Hg4AsP7 (P1)

This crystal was derived from HgP2 (Pna21) by replacing 12.5% of the P by As in an ordered pattern.

Structure relaxed by r2SCAN in our DFT code. Also run on that structure: G0W0@PBE (VASP).

Computing times, on virtual CPUs of a shared AMD EPYC server
Method | k-points | One run
r2SCAN (our DFT code) | 3×5×5 | 2.8 min on 1 CPU
HSE06 (our DFT code) | 2×3×3 | 2.8 min on 1 CPU
HISS (our DFT code) | 2×3×3 | 2.5 min on 1 CPU
G0W0@PBE (VASP) | 1×2×2 | not given
evGW@r2SCAN (VASP) | 1×2×2 | not given
One run is the wall time to compute the 12-atom cell from scratch, at fixed geometry with those k-points, plus any analysis of its bands, orbitals and charges, which differs between methods. Semilocal runs correct the energies, forces and stresses of HSE06 (our DFT code) and HISS (our DFT code) for a coarse k-mesh, and a single run's time leaves them out.

The G0W0@PBE k-mesh misses a band edge, which was reached by a step of 0.62 eV along the r2SCAN bands. Spin-orbit coupling is left out of the properties listed below, though the crystal holds Hg. The formation energy's elemental references include orthorhombic P.

data_Hg4AsP7
_symmetry_space_group_name_H-M 'P1'
_symmetry_Int_Tables_number 1
_cell_length_a 5.194
_cell_length_b 5.496
_cell_length_c 9.905
_cell_angle_alpha 89.86
_cell_angle_beta 89.99
_cell_angle_gamma 89.99
loop_
_atom_site_label
_atom_site_fract_x
_atom_site_fract_y
_atom_site_fract_z
As1 0.8478 0.7394 0.0095
P1 0.3416 0.2638 0.9918
P2 0.3441 0.2277 0.4911
P3 0.8423 0.7716 0.5081
P4 0.6407 0.4314 0.1212
P5 0.1585 0.5534 0.8764
P6 0.1503 0.9365 0.3823
P7 0.6489 0.0634 0.6178
Hg1 0.0012 0.1305 0.168
Hg2 0.492 0.8855 0.8357
Hg3 0.4972 0.6108 0.3418
Hg4 0.9982 0.3859 0.6565

Band gap (eV): r2SCAN gives 1.26, G0W0@PBE gives 1.52
Formation energy (eV/atom): r2SCAN gives 0.001
Volume per atom (Å³): r2SCAN gives 23.56
Mean static permittivity: r2SCAN gives 16.3

In r2SCAN the conduction edge is mainly P s and Hg s. evGW@r2SCAN tends to overestimate gaps. The self-consistent evGW@r2SCAN in the program VASP gives a band gap of 1.78 eV. The hybrid HISS in our DFT code disagrees on the band gap, giving 2.16 eV.

At 0 K, r2SCAN finds no imaginary vibration at the zone centre. Its r2SCAN energy of mixing from HgP2 and HgAs2 in the Pna21 structure is +7 meV/atom.